Relaxed structures: MgSnO2

In MgSnO2, every Sn atom was replaced by Cu or Ge. Each began in the structure of MgSnO2, and the atoms and the lattice relaxed within its symmetry.

MgSnO2 (I4mm), relaxed in rev-vdW-DF2 (VASP):
{"group": "I4mm", "cell": {"a": 3.848, "c": 9.311}, "sites": [["Mg", "2a", 0, 0, 0.4211], ["O", "4b", 0, 0.5, 0.4891], ["Sn", "2a", 0, 0, 0.1008]]}

MgSnO2 (I4mm), relaxed in vdW-DF3-opt2 (Quantum ESPRESSO):
{"group": "I4mm", "cell": {"a": 3.846, "c": 9.309}, "sites": [["Mg", "2a", 0, 0, 0.4207], ["O", "4b", 0, 0.5, 0.4892], ["Sn", "2a", 0, 0, 0.1008]]}

MgSnO2 (I4mm), relaxed in LDA (GPAW):
{"group": "I4mm", "cell": {"a": 3.771, "c": 9.188}, "sites": [["Mg", "2a", 0, 0, 0.4183], ["O", "4b", 0, 0.5, 0.4907], ["Sn", "2a", 0, 0, 0.1003]]}

MgSnO2 (I4mm), relaxed in r2SCAN+D3(BJ) (VASP):
{"group": "I4mm", "cell": {"a": 3.803, "c": 9.234}, "sites": [["Mg", "2a", 0, 0, 0.4194], ["O", "4b", 0, 0.5, 0.4901], ["Sn", "2a", 0, 0, 0.1004]]}

MgSnO2 (I4mm), relaxed in HSE06+D3(BJ) (VASP):
{"group": "I4mm", "cell": {"a": 3.783, "c": 9.125}, "sites": [["Mg", "2a", 0, 0, 0.4177], ["O", "4b", 0, 0.5, 0.4908], ["Sn", "2a", 0, 0, 0.1007]]}

MgCuO2 (I4mm), unstable to distortion according to a learned potential, relaxed in vdW-DF3-opt2 (Quantum ESPRESSO):
{"group": "I4mm", "cell": {"a": 3.903, "c": 6.992}, "sites": [["Cu", "2a", 0, 0, 0.0209], ["Mg", "2a", 0, 0, 0.4739], ["O", "4b", 0, 0.5, 0.0026]]}

MgCuO2 (I4mm), unstable to distortion according to a learned potential, relaxed in LDA (GPAW):
{"group": "I4mm", "cell": {"a": 3.837, "c": 6.861}, "sites": [["Cu", "2a", 0, 0, 0.0233], ["Mg", "2a", 0, 0, 0.469], ["O", "4b", 0, 0.5, 0.0039]]}

MgGeO2 (I4mm), unstable to distortion according to a learned potential, relaxed in vdW-DF3-opt2 (Quantum ESPRESSO):
{"group": "I4mm", "cell": {"a": 3.718, "c": 8.669}, "sites": [["Ge", "2a", 0, 0, 0.0954], ["Mg", "2a", 0, 0, 0.4138], ["O", "4b", 0, 0.5, 0.4954]]}

MgGeO2 (I4mm), unstable to distortion according to a learned potential, relaxed in LDA (GPAW):
{"group": "I4mm", "cell": {"a": 3.645, "c": 8.59}, "sites": [["Ge", "2a", 0, 0, 0.0952], ["Mg", "2a", 0, 0, 0.411], ["O", "4b", 0, 0.5, 0.4969]]}

MgGeO2 (I4mm), unstable to distortion according to a learned potential, relaxed in r2SCAN+D3(BJ) (VASP):
{"group": "I4mm", "cell": {"a": 3.656, "c": 8.624}, "sites": [["Ge", "2a", 0, 0, 0.0952], ["Mg", "2a", 0, 0, 0.4109], ["O", "4b", 0, 0.5, 0.497]]}

MgGeO2 (I4mm), unstable to distortion according to a learned potential, relaxed in HSE06+D3(BJ) (VASP):
{"group": "I4mm", "cell": {"a": 3.634, "c": 8.578}, "sites": [["Ge", "2a", 0, 0, 0.0951], ["Mg", "2a", 0, 0, 0.409], ["O", "4b", 0, 0.5, 0.4979]]}

MgCuO2 (I4mm), held on the lattice of MgSnO2, relaxed in rev-vdW-DF2 (VASP):
{"group": "I4mm", "cell": {"a": 3.848, "c": 9.311}, "sites": [["Cu", "2a", 0, 0, 0.0217], ["Mg", "2a", 0, 0, 0.4776], ["O", "4b", 0, 0.5, 0.0004]]}

MgCuO2 (I4mm), held on the lattice of MgSnO2, relaxed in vdW-DF3-opt2 (Quantum ESPRESSO):
{"group": "I4mm", "cell": {"a": 3.845, "c": 9.31}, "sites": [["Cu", "2a", 0, 0, 0.0219], ["Mg", "2a", 0, 0, 0.4764], ["O", "4b", 0, 0.5, 0.0008]]}

MgCuO2 (I4mm), held on the lattice of MgSnO2, relaxed in LDA (GPAW):
{"group": "I4mm", "cell": {"a": 3.772, "c": 9.185}, "sites": [["Cu", "2a", 0, 0, 0.0234], ["Mg", "2a", 0, 0, 0.4733], ["O", "4b", 0, 0.5, 0.0016]]}

MgCuO2 (I4mm), held on the lattice of MgSnO2, relaxed in r2SCAN+D3(BJ) (VASP):
{"group": "I4mm", "cell": {"a": 3.804, "c": 9.229}, "sites": [["Cu", "2a", 0, 0, 0.0188], ["Mg", "2a", 0, 0, 0.479], ["O", "4b", 0, 0.5, 0.0011]]}
